Tetragonal AuSn5P4 from first principles

The starting structure is a calculated one from the Alexandria database (agm006089928).

The DFT code relaxed the cell in PBEsol, with the DFT code's soft PAW datasets, plane waves to 420 eV, Gaussian smearing of 0.1 eV. A copy was also relaxed with the machine-learned potential PET-MAD-S 1.6 and r2SCAN.

Computing times, on virtual CPUs of a shared AMD EPYC server
Method | k-points | One run
PBEsol | 8×8×8 | 78 s on 1 CPU
r2SCAN | 8×8×8 | 52 s on 1 CPU
HSE06 | 8×8×8 | 74 s on 16 CPUs
HSEsol | 8×8×8 | 56 s on 16 CPUs
PET-MAD-S 1.6 | n/a | under 1 s on 1 CPU
One run is the wall time to compute the 10-atom cell from scratch, at fixed geometry with those k-points, plus any analysis of its bands, orbitals and charges, which differs between methods.

The formation energy's elemental references include orthorhombic P. The density of states is a broadened average over interpolated bands, and can be 20% or more from the value at the Fermi level itself.

data_AuSn5P4
_symmetry_space_group_name_H-M 'I4/mmm'
_symmetry_Int_Tables_number 139
_cell_length_a 3.924
_cell_length_b 3.924
_cell_length_c 27.667
_cell_angle_alpha 90
_cell_angle_beta 90
_cell_angle_gamma 90
loop_
_atom_site_label
_atom_site_fract_x
_atom_site_fract_y
_atom_site_fract_z
P1 0 0 0.2001
P2 0 0 0.3974
Sn1 0 0 0.5
Sn2 0 0 0.1017
Sn3 0 0 0.2997
Au1 0 0 0

Property | Method and value
Formation energy (eV/atom) | PBEsol gives −0.088, PET-MAD-S 1.6 gives 0.000, r2SCAN gives −0.012
Volume per atom (Å³) | PBEsol gives 21.30, PET-MAD-S 1.6 gives 21.78, r2SCAN gives 21.76
Bulk modulus (GPa) | PBEsol gives 83, PET-MAD-S 1.6 gives 74, r2SCAN gives 79
Density of states at E_F (states/eV per atom) | PBEsol gives 0.39, r2SCAN gives 0.38
Shear modulus (GPa) | PBEsol gives 35, PET-MAD-S 1.6 gives 32, r2SCAN gives 38

It has no band gap in PBEsol, and the states at the Fermi level are mainly Sn p and P p. It has none in HSE06 or HSEsol either.

At 0 K, PBEsol finds no imaginary vibration at the zone centre, though PET-MAD-S 1.6 finds it unstable, with imaginary vibration at the zone centre (down to 44i cm⁻¹).